Sn3Ge4 (R-3m)

The starting structure is that of Ge (Fd-3m), with 3/7 of the Ge replaced by Sn in one ordered arrangement.

Method
The geometry is from r2SCAN (500 eV cutoff) under symmetry constraints. Values from PBEsol follow a separate relaxation.

Computing times, on virtual CPUs of a shared AMD EPYC server
Method | k-points | One run
r2SCAN | 8×8×8 | 2.2 min on 2 CPUs
PBEsol | 8×8×8 | 2.4 min on 2 CPUs
HSE06 | 5×5×5 | 41 s on 12 CPUs
One run is the wall time to compute the 14-atom cell from scratch, at fixed geometry with those k-points, plus any analysis of its bands, orbitals and charges, which differs between methods.

For the thermal conductivity, force constants were fitted to randomly displaced supercells, with k-meshes of their own, for the phonons' Boltzmann equation with three-phonon, four-phonon and isotope scattering. The crystal is perfect, ordered and at its 0 K volume, and conduction and scattering by electrons are left out. With r2SCAN or PBEsol, half of about 90 measured crystals came within a fifth and nine in ten within a factor of 2, not counting the softest and most anharmonic, for which no value is given. Where a gap was too narrow for Born charges, long-range dipole forces are left out, which in tests changed a value by up to about 10%. A random alloy can conduct several times less than an ordered one, and tens of times less if its masses differ widely. A learned potential lacks long-range dipole forces, and is typically 10 to 25% from DFT.

Structure
data_Sn3Ge4
_symmetry_space_group_name_H-M 'R-3m'
_symmetry_Int_Tables_number 166
_cell_length_a 4.292
_cell_length_b 4.292
_cell_length_c 73.603
_cell_angle_alpha 90
_cell_angle_beta 90
_cell_angle_gamma 120
loop_
_atom_site_label
_atom_site_fract_x
_atom_site_fract_y
_atom_site_fract_z
Ge1 0 0 0.3718
Ge2 0 0 0.2316
Ge3 0 0 0.4833
Ge4 0 0 0.3383
Sn1 0 0 0.0507
Sn2 0 0 0.0893
Sn3 0 0 0.1956

Stability
At 0 K, r2SCAN finds no imaginary vibration at the zone centre. In r2SCAN it is unstable against its elements.

Properties
Method | Formation energy (eV/atom) | Volume per atom (Å³) | Mean lattice thermal conductivity at 300 K (W/(m K)) | Bulk modulus (GPa)
r2SCAN | 0.041 | 27.96 | 21.5 | n/a
PBEsol | 0.038 | 27.80 | 16.8 | 54

It has no band gap in r2SCAN, and the states at the Fermi level are mainly Ge p and Sn p. The machine-learned potential PET-OMAD-S disagrees on the mean lattice thermal conductivity at 300 K, giving 10.5 W/(m K).